Computed properties of PtAuNiGa (P4/nmm)

This crystal was built from Pt2NiGa (I4/mmm) by making a 1 + 1 superlattice of Pt and Au (001) planes.

We optimised the atoms and lattice with plane-wave PBEsol in our DFT code, keeping the symmetry. We then ran the hybrid HSE06 (our DFT code) and the hybrid HSE03 (our DFT code) on the result. For comparison we relaxed it with the machine-learned potential SevenNet-l3i5.

Computing times, on virtual CPUs of a shared AMD EPYC server
Method | k-points | One run
PBEsol (our DFT code) | 9×9×5 | 32 s on 1 CPU
r2SCAN (GPAW) | 9×9×5 | not given
rMGGAC (VASP) | 9×9×5 | not given
HSE06 (our DFT code) | 9×9×5 | 64 s on 8 CPUs
HSE03 (our DFT code) | 9×9×5 | 48 s on 8 CPUs
SevenNet-l3i5 | n/a | under 1 s on 1 CPU
One run is the wall time to compute the 8-atom cell from scratch, at fixed geometry with those k-points, plus any analysis of its bands, orbitals and charges, which differs between methods.

A machine-learned potential finds that this structure, once disturbed, distorts and gains at least 27 meV per atom. The properties listed below are for a state with no moment on Ni. HSE06 tends to make a metal's bands too wide and its moments too large, so a GGA is often nearer to measurement. HSE03 tends to make a metal's bands too wide and its moments too large, so a GGA is often nearer to measurement. HSE03 is the screened hybrid HSE with about the range that was first printed for it, which is shorter than HSE06's. The density of states is a broadened average over interpolated bands, and can be 20% or more from the value at the Fermi level itself.

The crystal is tetragonal (P4/nmm). Its primitive cell in extended XYZ format, in Å:
8
Lattice="0 -3.9334 0 -3.9334 0 0 0 0 -7.2837" pbc="T T T"
Ni 0 0 -0.053
Ni -1.967 -1.967 -3.589
Ga -1.967 -1.967 -0.102
Ga 0 0 -3.54
Au 0 -1.967 -5.463
Au -1.967 0 -5.463
Pt -1.967 0 -1.821
Pt 0 -1.967 -1.821

At 0 K, PBEsol finds no imaginary vibration at the zone centre, though SevenNet-l3i5 finds it unstable, with imaginary vibration in a supercell of 32 atoms (down to 41i cm⁻¹).

Property | Method and value
Formation energy (eV/atom) | PBEsol gives −0.279, SevenNet-l3i5 gives −0.283
Volume per atom (Å³) | PBEsol gives 14.09, SevenNet-l3i5 gives 15.15
Bulk modulus (GPa) | PBEsol gives 196, SevenNet-l3i5 gives 160
Density of states within 0.4 eV of E_F (states/eV per atom) | PBEsol gives 0.66, HSE06 gives 0.33, HSE03 gives 0.37
Shear modulus (GPa) | PBEsol gives 50, SevenNet-l3i5 gives 35
Debye temperature from elasticity (K) | PBEsol gives 252, SevenNet-l3i5 gives 213

It has no band gap in PBEsol. It has none in HSE06 or HSE03 either.